Relaxed structures: UMoC2

Films of UMoC2 were cut with (001), (010) or (100) faces. Each has the bulk's composition, and bare surfaces. The in-plane lattice was held at the bulk's, and all atoms relaxed.

UMoC2 (Pnma), relaxed in r2SCAN+D3(BJ)-ATM:
{"group": "Pnma", "cell": {"a": 5.617, "b": 3.208, "c": 11.021}, "sites": [["C", "4c", 0.1619, 0.25, 0.2561], ["C", "4c", 0.2487, 0.75, 0.4928], ["Mo", "4c", 0.0777, 0.75, 0.8994], ["U", "4c", 0.0794, 0.25, 0.6425]]}

The (001) surface of UMoC2 (Pnma), 11.0 Å film, relaxed in r2SCAN+D3(BJ)-ATM:
16
Lattice="5.617 0 0 0 3.2082 0 0 0 23.8337" pbc="T T F"
C 4.262 2.406 6.77
Mo 5.083 0.802 7.567
U 2.349 2.406 7.993
C 3.718 0.802 9.076
C 0.956 0.802 9.155
U 5.183 2.406 10.352
Mo 2.371 0.802 10.817
C 1.401 2.406 11.836
C 4.216 0.802 11.998
Mo 3.246 2.406 13.017
U 0.434 0.802 13.481
C 4.661 2.406 14.679
C 1.899 2.406 14.758
U 3.268 0.802 15.841
Mo 0.534 2.406 16.267
C 1.355 0.802 17.064

The (010) surface of UMoC2 (Pnma), 7.9 Å film, relaxed in r2SCAN:
40
Lattice="11.0377 0 0 0 5.6266 0 0 0 19.3471" pbc="T T F"
U 1.498 2.47 6.544
U 4.021 5.283 6.544
C 5.343 1.351 6.599
C 8.405 1.824 6.562
C 0.175 4.165 6.599
C 8.151 4.638 6.562
Mo 9.72 0.337 6.662
Mo 6.837 3.151 6.662
C 2.765 0.99 7.915
C 2.754 3.803 7.915
U 7.074 0.448 7.994
C 10.954 1.416 8.019
U 9.483 3.262 7.994
C 5.603 4.229 8.019
Mo 4.394 2.39 8.098
Mo 1.124 5.204 8.098
Mo 9.905 0.446 9.674
C 5.451 1.397 9.674
C 8.376 1.922 9.674
U 1.576 2.387 9.674
Mo 6.652 3.259 9.674
C 0.068 4.211 9.674
C 8.18 4.735 9.674
U 3.943 5.2 9.674
Mo 4.394 2.39 11.249
Mo 1.124 5.204 11.249
C 10.954 1.416 11.328
C 5.603 4.229 11.328
U 7.074 0.448 11.353
C 2.765 0.99 11.432
U 9.483 3.262 11.353
C 2.754 3.803 11.432
Mo 9.72 0.337 12.685
C 5.343 1.351 12.748
Mo 6.837 3.151 12.685
C 0.175 4.165 12.748
C 8.405 1.824 12.785
U 1.498 2.47 12.803
C 8.151 4.638 12.785
U 4.021 5.283 12.803

The (010) surface of UMoC2 (Pnma), 7.9 Å film, relaxed in PBEsol:
40
Lattice="10.994 0 0 0 5.5849 0 0 0 19.3471" pbc="T T F"
C 5.325 1.372 6.613
C 8.364 1.813 6.632
U 1.51 2.447 6.604
C 0.172 4.164 6.613
C 8.127 4.606 6.632
U 3.987 5.24 6.604
Mo 9.72 0.304 6.702
Mo 6.771 3.097 6.702
U 7.035 0.446 8.014
C 2.763 0.986 7.976
C 10.907 1.398 8.047
U 9.456 3.238 8.014
C 2.734 3.779 7.976
C 5.584 4.191 8.047
Mo 4.364 2.381 8.121
Mo 1.133 5.173 8.121
Mo 9.851 0.44 9.674
C 5.442 1.393 9.674
C 8.339 1.893 9.674
U 1.552 2.372 9.674
Mo 6.64 3.232 9.674
C 0.055 4.186 9.674
C 8.152 4.685 9.674
U 3.945 5.164 9.674
Mo 4.364 2.381 11.226
Mo 1.133 5.173 11.226
U 7.035 0.446 11.333
C 10.907 1.398 11.301
U 9.456 3.238 11.333
C 5.584 4.191 11.301
C 2.763 0.986 11.371
C 2.734 3.779 11.371
Mo 9.72 0.304 12.645
Mo 6.771 3.097 12.645
C 5.325 1.372 12.734
C 8.364 1.813 12.715
U 1.51 2.447 12.743
C 0.172 4.164 12.734
C 8.127 4.606 12.715
U 3.987 5.24 12.743

The (010) surface of UMoC2 (Pnma), 7.9 Å film, relaxed in r2SCAN+D3(BJ)-ATM:
40
Lattice="11.0206 0 0 0 5.617 0 0 0 19.3471" pbc="T T F"
U 1.499 2.464 6.546
U 4.012 5.273 6.546
C 5.334 1.349 6.601
C 8.393 1.824 6.569
C 0.176 4.158 6.601
C 8.138 4.632 6.569
Mo 9.711 0.337 6.667
Mo 6.82 3.145 6.667
C 2.761 0.987 7.923
C 2.749 3.795 7.923
U 7.062 0.449 7.997
C 10.938 1.415 8.024
U 9.469 3.257 7.997
C 5.593 4.223 8.024
Mo 4.386 2.386 8.103
Mo 1.124 5.195 8.103
Mo 9.889 0.445 9.674
C 5.444 1.392 9.674
C 8.363 1.917 9.674
U 1.572 2.382 9.674
Mo 6.642 3.254 9.674
C 0.066 4.201 9.674
C 8.168 4.726 9.674
U 3.938 5.19 9.674
Mo 4.386 2.386 11.244
Mo 1.124 5.195 11.244
U 7.062 0.449 11.35
C 10.938 1.415 11.323
U 9.469 3.257 11.35
C 5.593 4.223 11.323
C 2.761 0.987 11.424
C 2.749 3.795 11.424
Mo 9.711 0.337 12.68
C 5.334 1.349 12.747
Mo 6.82 3.145 12.68
C 0.176 4.158 12.747
C 8.393 1.824 12.778
U 1.499 2.464 12.801
C 8.138 4.632 12.778
U 4.012 5.273 12.801

The (100) surface of UMoC2 (Pnma), 11.2 Å film, relaxed in r2SCAN:
32
Lattice="3.2178 0 0 0 11.0377 0 0 0 23.2979" pbc="T T F"
Mo 2.413 6.813 6.629
U 0.804 9.506 6.628
C 0.804 2.754 7.279
C 0.804 5.749 7.287
C 2.413 0.008 7.397
C 2.413 8.292 7.946
Mo 0.804 1.082 8.285
U 2.413 3.976 8.259
U 0.804 7.104 9.363
Mo 2.413 9.911 9.36
C 0.804 2.801 9.757
C 2.413 5.454 10.227
C 0.804 10.962 10.253
C 2.413 8.326 10.772
U 2.413 1.584 11.122
Mo 0.804 4.409 11.155
Mo 2.413 6.629 12.143
U 0.804 9.454 12.176
C 0.804 2.712 12.525
C 2.413 0.075 13.045
C 0.804 5.584 13.071
C 2.413 8.236 13.541
Mo 0.804 1.127 13.938
U 2.413 3.934 13.935
U 0.804 7.061 15.038
Mo 2.413 9.956 15.013
C 0.804 2.745 15.352
C 0.804 11.029 15.9
C 2.413 5.289 16.011
C 2.413 8.284 16.019
U 2.413 1.532 16.67
Mo 0.804 4.225 16.669

The (100) surface of UMoC2 (Pnma), 11.2 Å film, relaxed in PBEsol:
32
Lattice="3.1736 0 0 0 10.994 0 0 0 23.2979" pbc="T T F"
Mo 2.38 6.792 6.651
U 0.793 9.454 6.677
C 0.793 2.756 7.308
C 0.793 5.719 7.312
C 2.38 0.008 7.434
C 2.38 8.259 7.982
Mo 0.793 1.079 8.326
U 2.38 3.975 8.301
U 0.793 7.072 9.38
Mo 2.38 9.867 9.38
C 0.793 2.789 9.765
C 2.38 5.435 10.244
C 0.793 10.926 10.262
C 2.38 8.289 10.774
U 2.38 1.572 11.128
Mo 0.793 4.381 11.162
Mo 2.38 6.613 12.136
U 0.793 9.422 12.17
C 0.793 2.705 12.524
C 2.38 0.068 13.036
C 0.793 5.559 13.054
C 2.38 8.205 13.533
Mo 0.793 1.127 13.918
U 2.38 3.922 13.918
U 0.793 7.019 14.997
Mo 2.38 9.915 14.972
C 0.793 2.735 15.315
C 0.793 10.986 15.864
C 2.38 5.275 15.986
C 2.38 8.238 15.99
U 2.38 1.54 16.621
Mo 0.793 4.202 16.647

The (100) surface of UMoC2 (Pnma), 11.2 Å film, relaxed in r2SCAN+D3(BJ)-ATM:
32
Lattice="3.2082 0 0 0 11.0206 0 0 0 23.2979" pbc="T T F"
Mo 2.406 6.803 6.633
U 0.802 9.491 6.63
C 0.802 2.748 7.278
C 0.802 5.737 7.293
C 2.406 0.009 7.401
C 2.406 8.28 7.952
Mo 0.802 1.081 8.291
U 2.406 3.97 8.264
U 0.802 7.093 9.366
Mo 2.406 9.897 9.363
C 0.802 2.797 9.76
C 2.406 5.446 10.227
C 0.802 10.945 10.257
C 2.406 8.313 10.773
U 2.406 1.582 11.124
Mo 0.802 4.402 11.157
Mo 2.406 6.619 12.141
U 0.802 9.439 12.174
C 0.802 2.707 12.525
C 2.406 0.075 13.041
C 0.802 5.575 13.071
C 2.406 8.224 13.538
Mo 0.802 1.124 13.935
U 2.406 3.928 13.931
U 0.802 7.051 15.034
Mo 2.406 9.94 15.007
C 0.802 2.741 15.346
C 0.802 11.012 15.896
C 2.406 5.284 16.005
C 2.406 8.273 16.02
U 2.406 1.529 16.668
Mo 0.802 4.217 16.664
